Relaxed structures: HfH2

One point defect at a time was put into HfH2: H vacancy; Hf vacancy; H interstitial. The perfect cell has 48 atoms. Its lattice was held, and the atoms relaxed.

A neutral H vacancy in HfH2 (I4/mmm), 48-atom cell, relaxed in r2SCAN (VASP):
{"group": "I-42m", "cell": {"a": 9.777, "c": 8.598}, "sites": [["H", "2b", 0, 0, 0.5], ["H", "4c", 0, 0.5, 0], ["H", "4d", 0, 0.5, 0.25], ["H", "4e", 0, 0, 0.2499], ["H", "8f", 0, 0.2511, 0], ["H", "8g", 0, 0.2498, 0.5], ["H", "8i", 0.2491, 0.2491, 0.249], ["H", "8i", 0.2494, 0.2494, 0.9996], ["H", "16j", 0.0002, 0.2495, 0.7506], ["Hf", "8i", 0.1221, 0.1221, 0.1215], ["Hf", "8i", 0.1253, 0.1253, 0.6257], ["Hf", "16j", 0.1249, 0.3747, 0.3746]]}

A neutral H vacancy in HfH2 (I4/mmm), 48-atom cell, relaxed in PBEsol (GPAW):
{"group": "I-42m", "cell": {"a": 9.808, "c": 8.477}, "sites": [["H", "2b", 0, 0, 0.5], ["H", "4c", 0, 0.5, 0], ["H", "4d", 0, 0.5, 0.25], ["H", "4e", 0, 0, 0.2495], ["H", "8f", 0, 0.251, 0], ["H", "8g", 0, 0.2498, 0.5], ["H", "8i", 0.249, 0.249, 0.2488], ["H", "8i", 0.2495, 0.2495, 0.9998], ["H", "16j", 0.0001, 0.2496, 0.7507], ["Hf", "8i", 0.1223, 0.1223, 0.1214], ["Hf", "8i", 0.1252, 0.1252, 0.6259], ["Hf", "16j", 0.1249, 0.3747, 0.3746]]}

A neutral Hf vacancy in HfH2 (I4/mmm), 48-atom cell, relaxed in r2SCAN (VASP):
{"group": "I4/mmm", "cell": {"a": 9.777, "c": 8.598}, "sites": [["H", "16m", 0.1231, 0.1231, 0.3725], ["H", "16m", 0.1272, 0.1272, 0.1219], ["H", "32o", 0.123, 0.3734, 0.3747], ["Hf", "2b", 0, 0, 0.5], ["Hf", "4c", 0, 0.5, 0], ["Hf", "8h", 0.2491, 0.2491, 0], ["Hf", "16n", 0, 0.2478, 0.2434]]}

A neutral Hf vacancy in HfH2 (I4/mmm), 48-atom cell, relaxed in PBEsol (GPAW):
{"group": "I4/mmm", "cell": {"a": 9.808, "c": 8.477}, "sites": [["H", "16m", 0.1233, 0.1233, 0.3729], ["H", "16m", 0.1247, 0.1247, 0.1194], ["H", "32o", 0.1231, 0.3736, 0.3746], ["Hf", "2b", 0, 0, 0.5], ["Hf", "4c", 0, 0.5, 0], ["Hf", "8h", 0.2487, 0.2487, 0], ["Hf", "16n", 0, 0.2477, 0.2437]]}

A neutral H interstitial in HfH2 (I4/mmm), 48-atom cell, relaxed in r2SCAN (VASP):
{"group": "I4/mmm", "cell": {"a": 9.777, "c": 8.598}, "sites": [["H", "2a", 0, 0, 0], ["H", "16m", 0.1245, 0.1245, 0.3744], ["H", "16m", 0.128, 0.128, 0.1262], ["H", "32o", 0.1245, 0.3747, 0.375], ["Hf", "4d", 0, 0.5, 0.25], ["Hf", "4e", 0, 0, 0.2477], ["Hf", "8f", 0.25, 0.25, 0.25], ["Hf", "8i", 0, 0.2518, 0], ["Hf", "8j", 0, 0.2495, 0.5]]}

A neutral H interstitial in HfH2 (I4/mmm), 48-atom cell, relaxed in PBEsol (GPAW):
{"group": "I4/mmm", "cell": {"a": 9.808, "c": 8.477}, "sites": [["H", "2a", 0, 0, 0], ["H", "16m", 0.1248, 0.1248, 0.3748], ["H", "16m", 0.1274, 0.1274, 0.1266], ["H", "32o", 0.1247, 0.3749, 0.375], ["Hf", "4d", 0, 0.5, 0.25], ["Hf", "4e", 0, 0, 0.2494], ["Hf", "8f", 0.25, 0.25, 0.25], ["Hf", "8i", 0, 0.2511, 0], ["Hf", "8j", 0, 0.2498, 0.5]]}
